Monoclinic In2ScB2N5 from first principles

In2ScB2N5 was modelled from In2AlB2N5 (Cm; itself made from BN by substitution) by replacing Al by Sc.

Method
r2SCAN: meta-GGA DFT (VASP), gave the structure
HSE06: hybrid DFT (VASP), at the r2SCAN geometry
PBEsol: plane-wave DFT (VASP), relaxed for itself

Computing times, on virtual CPUs of a shared Intel Xeon server
Method | k-points | One run
r2SCAN (VASP) | 9×9×9 | not given
r2SCAN (GPAW) | 9×9×9 | 42 min on 8 CPUs
PBEsol (VASP) | 9×9×9 | not given
r2SCAN-L (VASP) | 9×9×9 | not given
LAK (VASP) | 9×9×9 | not given
HSE06 (VASP) | 5×5×5 | not given
One run is the wall time to compute the 10-atom cell from scratch, at fixed geometry with those k-points, plus any analysis of its bands, orbitals and charges, which differs between methods.

A machine-learned potential finds that this structure, once disturbed, distorts and gains at least 261 meV per atom.

Structure
data_In2ScB2N5
_symmetry_space_group_name_H-M 'Cm'
_symmetry_Int_Tables_number 8
_cell_length_a 9.855
_cell_length_b 3.091
_cell_length_c 7.746
_cell_angle_alpha 90
_cell_angle_beta 114.59
_cell_angle_gamma 90
loop_
_atom_site_label
_atom_site_fract_x
_atom_site_fract_y
_atom_site_fract_z
B1 0.9923 0 0.0034
B2 0.207 0 0.8245
N1 0.0023 0 0.2015
N2 0.647 0 0.7032
N3 0.1432 0 0.9824
N4 0.8284 0 0.4369
N5 0.384 0 0.8985
Sc1 0.7791 0 0.1519
In1 0.6012 0 0.4038
In2 0.4153 0 0.6439

Properties
Property | r2SCAN | HSE06 | PBEsol
Band gap (eV) | 1.69 | 2.40 | 1.30
Formation energy (eV/atom) | −0.488 | n/a | −0.459
Volume per atom (Å³) | 10.73 | n/a | 10.55
Harmonic-mean electron mass (m_e) | 0.334 | n/a | 0.330

In r2SCAN the gap is indirect; the valence edge is mainly N p.

Stability
At 0 K, the machine-learned potential PET-MAD-S 1.6 finds it unstable, with imaginary vibration at the zone centre (down to 262i cm⁻¹).